Relaxed structures: SnSiO4

Films of SnSiO4 with (100) faces were cut to different thicknesses. Each has the bulk's composition, and bare surfaces. Indices refer to the conventional cell of the ordered crystal (Pmn21). The in-plane lattice was held at the bulk's, and all atoms relaxed.

SnSiO4 (Pmn21), relaxed in PBE (Quantum ESPRESSO):
{"group": "Pmn2_1", "cell": {"a": 2.986, "b": 9.185, "c": 4.474}, "sites": [["O", "2a", 0, 0.3056, 0.6727], ["O", "2a", 0, 0.4786, 0.2971], ["O", "2a", 0, 0.751, 0.7288], ["O", "2a", 0, 0.9633, 0.2968], ["Si", "2a", 0, 0.6084, 0.9998], ["Sn", "2a", 0, 0.1441, 0.0047]]}

The (100) surface of SnSiO4 (Pmn21), 4.5 Å film, relaxed in PBE (Quantum ESPRESSO):
18
Lattice="9.1849 0 0 0 4.4739 0 0 0 15.9871" pbc="T T F"
O 4.41 2.654 5.635
O 0.078 3.948 6.238
O 2.301 0.878 6.434
O 6.716 1.013 6.511
Sn 7.932 2.565 6.47
Si 3.501 1.948 6.67
Sn 1.276 0.056 7.994
Si 6.108 0.557 7.994
O 4.517 1.076 7.994
O 9.046 1.748 7.994
O 2.9 2.917 7.994
O 6.634 3.425 7.994
Si 3.501 1.948 9.317
O 6.716 1.013 9.476
Sn 7.932 2.565 9.518
O 2.301 0.878 9.554
O 0.078 3.948 9.749
O 4.41 2.654 10.353

The (100) surface of SnSiO4 (Pmn21), 6.0 Å film, relaxed in PBE (Quantum ESPRESSO):
24
Lattice="9.1849 0 0 0 4.4739 0 0 0 17.4807" pbc="T T F"
O 6.337 0.844 5.691
O 4.209 3.295 5.908
O 8.859 3.534 6.058
O 2.036 1.26 6.245
Si 5.246 4.407 6.622
Sn 7.489 2.185 6.654
Si 3.276 2.204 6.83
O 4.377 1.095 7.398
Sn 0.961 4.371 7.358
O 6.252 3.467 7.546
O 2.535 3.23 7.888
O 8.785 1.425 8.031
O 0.4 3.662 9.45
O 6.65 0.993 9.593
O 2.933 1.23 9.935
Sn 8.224 2.134 10.122
O 4.808 3.332 10.083
Si 5.909 4.441 10.651
Sn 1.695 4.422 10.827
Si 3.939 2.17 10.859
O 7.149 3.497 11.236
O 0.325 1.297 11.422
O 4.976 1.058 11.572
O 2.848 3.081 11.79

The (100) surface of SnSiO4 (Pmn21), 7.5 Å film, relaxed in PBE (Quantum ESPRESSO):
30
Lattice="9.1849 0 0 0 4.4739 0 0 0 18.9742" pbc="T T F"
O 0.06 3.648 6.109
O 2.551 1.186 6.288
O 6.41 0.817 6.523
Sn 7.798 2.279 6.455
O 4.737 3.403 6.691
Si 3.643 2.203 6.962
Sn 1.27 0.04 7.761
O 8.98 1.447 7.875
O 6.957 3.251 8.006
Si 5.633 4.392 8.012
O 2.693 2.994 8.127
O 4.376 1.251 8.16
O 6.462 0.739 9.487
O 2.203 0.951 9.487
Si 3.507 2.16 9.487
Sn 7.976 2.233 9.487
O 4.82 3.51 9.487
O 0.287 3.696 9.487
O 4.376 1.251 10.815
O 2.693 2.994 10.847
O 6.957 3.251 10.968
Si 5.633 4.392 10.962
O 8.98 1.447 11.099
Sn 1.27 0.04 11.213
Si 3.643 2.203 12.013
O 4.737 3.403 12.283
O 6.41 0.817 12.451
Sn 7.798 2.279 12.519
O 2.551 1.186 12.686
O 0.06 3.648 12.866

The (100) surface of SnSiO4 (Pmn21), 9.0 Å film, relaxed in PBE (Quantum ESPRESSO):
36
Lattice="9.1849 0 0 0 4.4739 0 0 0 20.4678" pbc="T T F"
O 0.113 3.644 6.068
O 2.535 1.258 6.33
O 6.484 0.804 6.441
Sn 7.869 2.28 6.474
O 4.715 3.423 6.679
Si 3.64 2.232 7.079
Sn 1.322 0.069 7.664
Si 5.674 4.448 7.812
O 8.971 1.421 7.91
O 6.921 3.218 7.974
O 4.44 1.216 8.13
O 2.721 3.035 8.229
O 0.273 3.672 9.337
O 6.478 0.701 9.386
O 2.244 0.983 9.439
Sn 7.934 2.243 9.553
O 4.8 3.443 9.555
Si 3.55 2.176 9.748
Si 5.635 4.413 10.72
Sn 1.251 0.006 10.915
O 4.385 1.206 10.913
O 6.941 3.22 11.028
O 8.912 1.435 11.13
O 2.707 2.938 11.082
O 6.464 0.798 12.239
O 4.745 3.453 12.338
O 2.264 0.981 12.494
O 0.214 3.658 12.558
Si 3.511 2.211 12.656
Sn 7.863 2.306 12.804
Si 5.545 4.469 13.388
O 4.47 1.186 13.789
Sn 1.316 0.043 13.994
O 2.701 3.041 14.026
O 6.65 3.495 14.138
O 9.072 1.407 14.4
